Relaxed structures: Sn4Si4C5Ge3

In Sn4Si4C5Ge3, one C atom in 10 (next to 2 Si and 2 Sn) was replaced by B or N. All runs used one cell of 32 atoms, in which the atoms and the lattice relaxed.

Sn4Si4C5Ge3 (Pm), relaxed in PBEsol:
{"group": "Pm", "cell": {"a": 6.343, "b": 3.515, "c": 12.073, "beta": 90.12}, "sites": [["C", "1a", 0.1611, 0, 0.0695], ["C", "1a", 0.1938, 0, 0.5634], ["C", "1a", 0.8022, 0, 0.3009], ["C", "1b", 0.6356, 0.5, 0.5592], ["C", "1b", 0.6729, 0.5, 0.0887], ["Ge", "1a", 0.8405, 0, 0.7969], ["Ge", "1b", 0.3459, 0.5, 0.8048], ["Ge", "1b", 0.3615, 0.5, 0.3334], ["Si", "1a", 0.1728, 0, 0.7209], ["Si", "1b", 0.3373, 0.5, 0.5252], ["Si", "1b", 0.6647, 0.5, 0.715], ["Si", "1b", 0.6898, 0.5, 0.2467], ["Sn", "1a", 0.1298, 0, 0.2472], ["Sn", "1a", 0.8198, 0, 0.4924], ["Sn", "1a", 0.8311, 0, 0.015], ["Sn", "1b", 0.3411, 0.5, 0.0209]]}

B substituting for C (next to 2 Si and 2 Sn) in Sn4Si4C5Ge3 (Pm), 1 in 10, relaxed in r2SCAN:
32
Lattice="0 -7.0709 0 6.3592 -3.5355 -0.0067 -0.0126 3.5355 12.1393" pbc="T T T"
Ge 4.177 -5.306 2.372
Ge 1.022 -3.535 2.44
Ge 4.177 -1.764 2.372
Ge 1.025 0 2.462
Si 5.276 -7.071 3.387
Si 2.132 -5.294 3.429
Si 5.267 -3.535 3.372
Si 2.132 -1.777 3.429
C 5.143 -7.071 5.305
C 2.294 -5.297 5.311
C 5.134 -3.535 5.27
C 2.294 -1.774 5.311
Si 4.193 -5.285 5.788
Si 4.193 -1.786 5.788
Sn 1.141 -3.535 6.17
Sn 1.141 0 6.156
Ge 4.035 -5.232 8.112
Ge 4.035 -1.839 8.112
B 1.277 0 8.449
C 1.201 -3.535 8.492
Sn 5.468 -7.071 9.114
Si 1.956 -5.255 9.155
Sn 5.572 -3.535 9.161
Si 1.956 -1.816 9.155
C 2.081 -1.79 11.081
C 2.081 1.79 11.081
C 5.316 -3.535 11.307
C 5.31 0 11.277
Sn 4.181 -5.298 11.893
Sn 4.181 -1.773 11.893
Sn 1.069 0 11.933
Sn 1.051 -3.535 11.964

B substituting for C (next to 2 Si and 2 Sn) in Sn4Si4C5Ge3 (Pm), 1 in 10, relaxed in PBEsol:
32
Lattice="0 -7.0273 0 6.3472 -3.5137 -0.0113 -0.0213 3.5137 12.1294" pbc="T T T"
Ge 4.159 -5.27 2.355
Ge 0.998 -3.514 2.436
Ge 4.159 -1.757 2.355
Ge 1.021 0 2.452
Si 5.249 -7.027 3.4
Si 2.125 -5.256 3.439
Si 5.259 -3.514 3.375
Si 2.125 -1.771 3.439
C 5.125 -7.027 5.311
C 2.296 -5.264 5.314
C 5.127 -3.514 5.27
C 2.296 -1.763 5.314
Si 4.192 -5.255 5.767
Si 4.192 -1.773 5.767
Sn 1.14 0 6.147
Sn 1.139 -3.514 6.172
Ge 4.009 -5.17 8.092
Ge 4.009 -1.857 8.092
B 1.296 0 8.432
C 1.184 -3.514 8.489
Sn 5.44 -7.027 9.095
Si 1.937 -5.215 9.149
Si 1.937 -1.812 9.149
Sn 5.589 -3.514 9.158
C 2.068 -1.779 11.071
C 2.068 1.779 11.071
C 5.303 -3.514 11.297
C 5.292 0 11.257
Sn 4.16 -5.266 11.869
Sn 1.036 -3.514 11.949
Sn 4.16 -1.762 11.869
Sn 1.061 0 11.927

N substituting for C (next to 2 Si and 2 Sn) in Sn4Si4C5Ge3 (Pm), 1 in 10, relaxed in r2SCAN:
32
Lattice="0 -7.002 0 6.3314 -3.501 0.0765 0.1431 3.501 12.2833" pbc="T T T"
Ge 4.144 -5.296 2.399
Ge 4.144 -1.706 2.399
Ge 1.049 -3.501 2.451
Ge 0.977 0 2.516
Si 5.153 -3.501 3.425
Si 5.279 -7.002 3.478
Si 2.119 -5.255 3.516
Si 2.119 -1.747 3.516
C 4.922 -3.501 5.261
C 5.086 -7.002 5.372
C 2.266 -5.268 5.387
C 2.266 -1.734 5.387
Si 4.136 -5.233 5.823
Si 4.136 -1.769 5.823
Sn 0.945 0 6.222
Sn 1.191 -3.501 6.27
Ge 4.205 -5.266 8.19
Ge 4.205 -1.736 8.19
C 1.429 -3.501 8.65
N 1.567 0 9.143
Sn 5.757 -3.501 9.203
Sn 5.677 -7.002 9.325
Si 2.197 -5.298 9.412
Si 2.197 -1.704 9.412
C 2.294 -1.792 11.294
C 2.294 1.792 11.294
C 5.52 -3.501 11.392
C 5.49 0 11.482
Sn 4.38 -5.223 12.076
Sn 4.38 -1.779 12.076
Sn 1.259 0 12.059
Sn 1.237 -3.501 12.163

N substituting for C (next to 2 Si and 2 Sn) in Sn4Si4C5Ge3 (Pm), 1 in 10, relaxed in PBEsol:
32
Lattice="0 -6.8959 0 6.3635 -3.4479 0.0898 0.1692 3.4479 12.3151" pbc="T T T"
Ge 4.128 -5.206 2.387
Ge 4.128 -1.69 2.387
Ge 1.011 -3.448 2.469
Ge 0.973 0 2.522
Si 5.264 -6.896 3.498
Si 5.182 -3.448 3.451
Si 2.139 -5.169 3.569
Si 2.139 -1.727 3.569
C 4.936 -3.448 5.281
C 5.039 -6.896 5.367
C 2.285 -5.191 5.43
C 2.285 -1.704 5.43
Si 4.153 -5.169 5.812
Si 4.153 -1.727 5.812
Sn 1.198 -3.448 6.327
Sn 0.946 0 6.257
Ge 4.25 -5.199 8.195
Ge 4.25 -1.696 8.195
C 1.519 -3.448 8.713
N 1.62 0 9.103
Sn 5.837 -3.448 9.251
Sn 5.79 -6.896 9.375
Si 2.25 -5.201 9.446
Si 2.25 -1.695 9.446
C 2.349 -1.757 11.329
C 2.349 1.757 11.329
C 5.595 -3.448 11.432
C 5.574 0 11.524
Sn 4.429 -5.149 12.103
Sn 4.429 -1.747 12.103
Sn 1.294 0 12.111
Sn 1.284 -3.448 12.2
